Relaxed structures: LaLu3N2Se2F2

Biaxial strain was applied to LaLu3N2Se2F2 in the (010) plane. Positive strain is tensile. Indices refer to the conventional cell of the ordered crystal (Cm). The atoms and the rest of the lattice relaxed, so that the only stress is the imposed one.

LaLu3N2Se2F2 (Cm), -1% biaxial strain in the (010) plane, relaxed in r2SCAN:
{"group": "Cm", "cell": {"a": 13.126, "b": 3.827, "c": 9.457, "beta": 128.36}, "sites": [["F", "2a", 0.1488, 0, 0.897], ["F", "2a", 0.3511, 0.5, 0.0663], ["La", "2a", 0.1618, 0.5, 0.0837], ["Lu", "2a", 0.0742, 0, 0.3297], ["Lu", "2a", 0.3449, 0, 0.9215], ["Lu", "2a", 0.4197, 0.5, 0.6763], ["N", "2a", 0.0394, 0.5, 0.1871], ["N", "2a", 0.4525, 0, 0.8183], ["Se", "2a", 0.1837, 0.5, 0.6298], ["Se", "2a", 0.3239, 0, 0.3904]]}

LaLu3N2Se2F2 (Cm), -1% biaxial strain in the (010) plane, relaxed in PBEsol:
{"group": "Cm", "cell": {"a": 13.046, "b": 3.803, "c": 9.383, "beta": 128.56}, "sites": [["F", "2a", 0.1483, 0, 0.9318], ["F", "2a", 0.3522, 0.5, 0.1035], ["La", "2a", 0.3377, 0, 0.916], ["Lu", "2a", 0.0813, 0, 0.3251], ["Lu", "2a", 0.1552, 0.5, 0.079], ["Lu", "2a", 0.4244, 0.5, 0.669], ["N", "2a", 0.0483, 0.5, 0.1831], ["N", "2a", 0.4592, 0, 0.8122], ["Se", "2a", 0.1762, 0.5, 0.6101], ["Se", "2a", 0.3172, 0, 0.3703]]}

LaLu3N2Se2F2 (Cm), -0.5% biaxial strain in the (010) plane, relaxed in r2SCAN:
{"group": "Cm", "cell": {"a": 13.192, "b": 3.816, "c": 9.505, "beta": 128.36}, "sites": [["F", "2a", 0.1494, 0, 0.9344], ["F", "2a", 0.3511, 0.5, 0.1028], ["La", "2a", 0.3385, 0, 0.9166], ["Lu", "2a", 0.0803, 0, 0.3232], ["Lu", "2a", 0.1547, 0.5, 0.0783], ["Lu", "2a", 0.4254, 0.5, 0.6707], ["N", "2a", 0.0472, 0.5, 0.1807], ["N", "2a", 0.4607, 0, 0.8137], ["Se", "2a", 0.1768, 0.5, 0.6092], ["Se", "2a", 0.3158, 0, 0.3705]]}

LaLu3N2Se2F2 (Cm), -0.5% biaxial strain in the (010) plane, relaxed in PBEsol:
{"group": "Cm", "cell": {"a": 13.112, "b": 3.791, "c": 9.431, "beta": 128.56}, "sites": [["F", "2a", 0.1487, 0, 0.9324], ["F", "2a", 0.3521, 0.5, 0.1033], ["La", "2a", 0.338, 0, 0.9162], ["Lu", "2a", 0.0813, 0, 0.3245], ["Lu", "2a", 0.1547, 0.5, 0.0787], ["Lu", "2a", 0.4242, 0.5, 0.6695], ["N", "2a", 0.048, 0.5, 0.182], ["N", "2a", 0.4593, 0, 0.813], ["Se", "2a", 0.177, 0.5, 0.6096], ["Se", "2a", 0.3166, 0, 0.3708]]}

LaLu3N2Se2F2 (Cm), +0.5% biaxial strain in the (010) plane, relaxed in r2SCAN:
{"group": "Cm", "cell": {"a": 13.325, "b": 3.796, "c": 9.6, "beta": 128.36}, "sites": [["F", "2a", 0.1506, 0, 0.9363], ["F", "2a", 0.351, 0.5, 0.102], ["La", "2a", 0.3393, 0, 0.9172], ["Lu", "2a", 0.0807, 0, 0.3221], ["Lu", "2a", 0.1537, 0.5, 0.0775], ["Lu", "2a", 0.4242, 0.5, 0.6711], ["N", "2a", 0.0466, 0.5, 0.1788], ["N", "2a", 0.4609, 0, 0.8151], ["Se", "2a", 0.1784, 0.5, 0.6086], ["Se", "2a", 0.3147, 0, 0.3712]]}

LaLu3N2Se2F2 (Cm), +0.5% biaxial strain in the (010) plane, relaxed in PBEsol:
{"group": "Cm", "cell": {"a": 13.244, "b": 3.769, "c": 9.525, "beta": 128.56}, "sites": [["F", "2a", 0.1499, 0, 0.9342], ["F", "2a", 0.3522, 0.5, 0.1026], ["La", "2a", 0.3388, 0, 0.9168], ["Lu", "2a", 0.0813, 0, 0.3233], ["Lu", "2a", 0.1537, 0.5, 0.0781], ["Lu", "2a", 0.4234, 0.5, 0.6702], ["N", "2a", 0.0473, 0.5, 0.1799], ["N", "2a", 0.4595, 0, 0.8146], ["Se", "2a", 0.1785, 0.5, 0.609], ["Se", "2a", 0.3154, 0, 0.3714]]}

LaLu3N2Se2F2 (Cm), +1% biaxial strain in the (010) plane, relaxed in r2SCAN:
{"group": "Cm", "cell": {"a": 13.391, "b": 3.785, "c": 9.648, "beta": 128.36}, "sites": [["F", "2a", 0.1512, 0, 0.9376], ["F", "2a", 0.3511, 0.5, 0.1015], ["La", "2a", 0.3397, 0, 0.9176], ["Lu", "2a", 0.081, 0, 0.3217], ["Lu", "2a", 0.1532, 0.5, 0.0771], ["Lu", "2a", 0.4235, 0.5, 0.6712], ["N", "2a", 0.0464, 0.5, 0.1779], ["N", "2a", 0.4608, 0, 0.8157], ["Se", "2a", 0.179, 0.5, 0.6082], ["Se", "2a", 0.3142, 0, 0.3715]]}

LaLu3N2Se2F2 (Cm), +1% biaxial strain in the (010) plane, relaxed in PBEsol:
{"group": "Cm", "cell": {"a": 13.31, "b": 3.759, "c": 9.573, "beta": 128.56}, "sites": [["F", "2a", 0.1504, 0, 0.9353], ["F", "2a", 0.3523, 0.5, 0.1022], ["La", "2a", 0.3392, 0, 0.9171], ["Lu", "2a", 0.0817, 0, 0.3229], ["Lu", "2a", 0.1532, 0.5, 0.0777], ["Lu", "2a", 0.4225, 0.5, 0.6702], ["N", "2a", 0.0471, 0.5, 0.1791], ["N", "2a", 0.4596, 0, 0.8152], ["Se", "2a", 0.1793, 0.5, 0.6086], ["Se", "2a", 0.3148, 0, 0.3717]]}

LaLu3N2Se2F2 (Cm), +1% biaxial strain in the (010) plane, other dimensions held, relaxed in r2SCAN:
{"group": "Cm", "cell": {"a": 13.391, "b": 3.805, "c": 9.648, "beta": 128.36}, "sites": [["F", "2a", 0.1509, 0, 0.9378], ["F", "2a", 0.351, 0.5, 0.1007], ["La", "2a", 0.3396, 0, 0.9177], ["Lu", "2a", 0.0812, 0, 0.3214], ["Lu", "2a", 0.1531, 0.5, 0.077], ["Lu", "2a", 0.4234, 0.5, 0.6717], ["N", "2a", 0.0465, 0.5, 0.1782], ["N", "2a", 0.4608, 0, 0.8156], ["Se", "2a", 0.1794, 0.5, 0.6084], ["Se", "2a", 0.3141, 0, 0.3715]]}

LaLu3N2Se2F2 (Cm), +1% biaxial strain in the (010) plane, other dimensions held, relaxed in PBEsol:
{"group": "Cm", "cell": {"a": 13.31, "b": 3.78, "c": 9.573, "beta": 128.56}, "sites": [["F", "2a", 0.1478, 0, 0.8988], ["F", "2a", 0.3499, 0.5, 0.0643], ["La", "2a", 0.1609, 0.5, 0.0828], ["Lu", "2a", 0.0775, 0, 0.3292], ["Lu", "2a", 0.3469, 0, 0.9224], ["Lu", "2a", 0.4182, 0.5, 0.6775], ["N", "2a", 0.0404, 0.5, 0.1849], ["N", "2a", 0.4529, 0, 0.8207], ["Se", "2a", 0.1853, 0.5, 0.6282], ["Se", "2a", 0.3203, 0, 0.3913]]}
